La8Ni5B12 (C2/m)

The starting structure is that of Tb8Rh5C12 (C2/m), with Rh replaced by Ni, C replaced by B, and Tb replaced by La.

VASP relaxed the atoms and the lattice in PBE, with PBE PAW potentials (B, Ni_pv, La), a 520 eV cutoff, Gaussian smearing of 0.1 eV and 7×3×7 k-points along the computed cell's own vectors. The spins are collinear and spin–orbit coupling is left out, so no moment has an orbital part. An atom's moment is the part within a sphere round it, so the atoms' moments needn't add up to the cell's.

Computing times, on virtual CPUs of a shared server
Method | k-points | Work | Runs | Total CPU time
PBE (VASP) | 7×3×7 | 1 cell of 25 atoms, relaxed | 5 | 20 h
A total includes any relaxation, mostly from another method's geometry, and further runs for band edges, spin states, other properties or references, whose cells and meshes can differ.

A machine-learned potential finds that the relaxed structure, once disturbed, distorts and gains about 69 meV per atom or more. The atoms moved far, or the cell changed much in shape, as it relaxed. So its bonds may not be those of the starting structure. The PBE formation energy is against the pure elements, each relaxed by the same method, and has no fitted corrections. In a test on known compounds, such values lay typically 0.05 eV per atom from measured enthalpies, and over 0.18 in one case of ten. It doesn't show whether the crystal is stable against other compounds.

The crystal is monoclinic (C2/m). Its 25-atom cell in JSON:
{"lattice_angstrom": [[0.0, 3.9303, 0.0], [-0.5739, 0.0, 8.048], [13.5761, -1.9652, -0.2088]], "species": ["B", "B", "B", "B", "B", "B", "B", "B", "B", "B", "B", "B", "Ni", "Ni", "Ni", "Ni", "Ni", "La", "La", "La", "La", "La", "La", "La", "La"], "fractional": [[0.9868, 0.2244, 0.9735], [0.0132, 0.7756, 0.0265], [0.9774, 0.4162, 0.9549], [0.0226, 0.5838, 0.0451], [0.8306, 0.5736, 0.6611], [0.1694, 0.4264, 0.3389], [0.769, 0.5241, 0.538], [0.231, 0.4759, 0.462], [0.8525, 0.9818, 0.705], [0.1475, 0.0182, 0.295], [0.8073, 0.0877, 0.6146], [0.1927, 0.9123, 0.3854], [0.0, 0.0, 0.0], [0.8973, 0.4632, 0.7946], [0.1027, 0.5368, 0.2054], [0.8781, 0.7675, 0.7563], [0.1219, 0.2325, 0.2437], [0.7083, 0.1838, 0.4167], [0.2917, 0.8162, 0.5833], [0.68, 0.6712, 0.3599], [0.32, 0.3288, 0.6401], [0.5776, 0.8794, 0.1552], [0.4224, 0.1206, 0.8448], [0.5523, 0.3408, 0.1045], [0.4477, 0.6592, 0.8955]]}

Spin moments in μB, in the same order of atoms:
PBE: 0.00 0.00 0.00 0.00 0.00 0.00 0.00 0.00 0.00 0.00 0.00 0.00 0.00 0.00 0.00 0.00 0.00 0.00 0.00 0.00 0.00 0.00 0.00 0.00 0.00

Property | Method and value
Net spin moment of the 25-atom cell | PBE gives 0.00 μB
Formation energy | PBE gives −0.126 eV/atom
Volume | PBE gives 17.16 Å³ per atom

In PBE the state given has no atom with a moment of 0.1 μB or more, and no gap or one of under 0.1 eV. Its spins started with sizes of 1.5 μB on Ni. The crystal was first relaxed from a start with parallel spins, and two other patterns of signs were then tried at that geometry. Both ended with much the same moments as the first. An order that wasn't tried may lie lower. The relaxation kept the symmetry of the atoms and their starting spins. Any distortions of under 0.02 Å were then averaged out.